Tetragonal Ta7VCr2Mn2 from first principles

Ta7VCr2Mn2 was modelled from V4CrMn (P4/mmm) by replacing 87.5% of the V by Ta in an ordered pattern.

Structure relaxed by r2SCAN in the program VASP. Relaxed separately: PBEsol (GPAW) and the machine-learned potential PET-OMat-S.

Computing times, on virtual CPUs of a shared Intel Xeon server
Method | k-points | One run
r2SCAN (VASP) | 8×8×8 | not given
PBEsol (GPAW) | 8×8×8 | 9.2 min on 8 CPUs
PET-OMat-S | n/a | under 1 s on 1 CPU
PBEsol+DMFT (w2dynamics) | 8×8×8 | not given
One run is the wall time to compute the 12-atom cell from scratch, at fixed geometry with those k-points, plus any analysis of its bands, orbitals and charges, which differs between methods. DMFT's k-points and times are for primitive cells, which can have fewer atoms, and one run covers its bands and all the iterations of its loop.

The properties listed below are for a state with no moment on Cr or Mn. The formation energy's elemental references include antiferromagnetic fcc Mn. The density of states is a broadened average over interpolated bands, and can be 20% or more from the value at the Fermi level itself.

The crystal is tetragonal (I4mm). Its primitive cell in extended XYZ format, in Å:
12
Lattice="-3.084 0 -3.084 3.084 0 -3.084 0 -9.6491 3.084" pbc="T T T"
Ta 0 -3.355 0
Ta 0 -3.382 -3.084
Ta 0 -6.299 0
Ta 1.542 -1.488 -1.542
Ta -1.542 -1.488 -1.542
Ta 1.542 -8.106 -1.542
Ta -1.542 -8.106 -1.542
V 0 -6.323 -3.084
Cr 0 -9.632 -3.084
Cr 0 -9.614 0
Mn 1.542 -4.876 -1.542
Mn -1.542 -4.876 -1.542

At 0 K, PET-OMat-S finds no imaginary vibration in a supercell of 48 atoms. Its r2SCAN energy of mixing from V4CrMn and Ta4CrMn in the P4/mmm structure is +27 meV/atom.

Method | Formation energy (eV/atom) | Volume per atom (Å³) | Bulk modulus (GPa) | Density of states within 0.4 eV of E_F (states/eV per atom)
r2SCAN | 0.018 | 15.30 | n/a | 0.75
PBEsol | −0.074 | 15.01 | n/a | 0.80
PET-OMat-S | −0.087 | 15.49 | 206 | n/a

It has no band gap in r2SCAN, and the states at the Fermi level are mainly Cr d and Ta d. Dynamical mean-field theory (PBEsol+DMFT in w2dynamics; U = 4.5 eV and J = 0.7 eV on Cr d; U = 6 eV and J = 0.76 eV on Mn d; U = 4.9 eV and J = 0.64 eV on V d) describes the paramagnet at 600 K. Such results depend on U and J. The paramagnet is a Fermi liquid. It has a mass enhancement of 1.2 and no large unscreened d moment.